Tetragonal Sc2HfLi from first principles

This crystal was built from Sc2HfCu (P4/mmm) by replacing Cu by Li.

The geometry is from PBEsol (our DFT code, 420 eV cutoff) under symmetry constraints. Single-point runs followed with r2SCAN+SOC (VASP). Values from the hybrid HSE06 (our DFT code) and the machine-learned potential MACE-MPA-0 follow a separate relaxation.

Computing times, on virtual CPUs of a shared AMD EPYC server
Method | k-points | One run
PBEsol (our DFT code) | 12×12×5 | 30 s on 1 CPU
r2SCAN+SOC (VASP) | 12×12×5 | not given
OFR2 (VASP) | 12×12×5 | not given
r2SCAN (VASP) | 12×12×5 | not given
HSE06 (our DFT code) | 10×10×4 | 30 s on 4 CPUs
RPA@r2SCAN (VASP) | n/a | not given
MACE-MPA-0 | n/a | under 1 s on 1 CPU
One run is the wall time to compute the 4-atom cell from scratch, at fixed geometry with those k-points, plus any analysis of its bands, orbitals and charges, which differs between methods. The RPA's time for a cell covers about twenty starts of its program, on the primitive cell and several k-meshes, which count as one run.

The Fermi velocity is from interpolated bands, which at times puts it 10 to 20% too low. HSE06 tends to make a metal's bands too wide and its moments too large, so a GGA is often nearer to measurement. The density of states is a broadened average over interpolated bands, and can be 20% or more from the value at the Fermi level itself.

The crystal is tetragonal (P4/mmm). Its primitive cell in POSCAR format:
Sc2HfLi
1.0
0 3.1591 0
0 0 3.1591
8.8852 0 0
Sc Li Hf
2 1 1
Direct
0 0 0.239
0 0 0.761
0.5 0.5 0.5
0.5 0.5 0

At 0 K, PBEsol finds no imaginary vibration at the zone centre. In PBEsol it is unstable against its elements. The RPA's numerical error is about 5 meV per atom in a crystal with a clear gap and 15 in one without, or at times three times that, so it doesn't resolve smaller differences. In RPA@r2SCAN (VASP), at the PBEsol geometry and so with some strain energy, this crystal's formation energy from the elements is 0.099 eV/atom.

Property | PBEsol | HSE06 | r2SCAN+SOC | MACE-MPA-0
Formation energy (eV/atom) | 0.068 | 0.083 | n/a | 0.056
Volume per atom (Å³) | 22.17 | 23.33 | n/a | 22.60
Bulk modulus (GPa) | 41 | 41 | n/a | 40
Density of states at E_F (states/eV per atom) | 1.23 | 0.92 | 1.11 | n/a
Shear modulus (GPa) | 23 | 20 | n/a | 28
Debye temperature from elasticity (K) | 250 | 234 | n/a | 274
Highest phonon at Γ (cm⁻¹) | 319 | 319 | n/a | 271
Mean Fermi velocity (10⁵ m/s) | 2.1 | 2.7 | n/a | n/a

It has no band gap in PBEsol, and the states at the Fermi level are mainly Sc d. It has none in HSE06 either.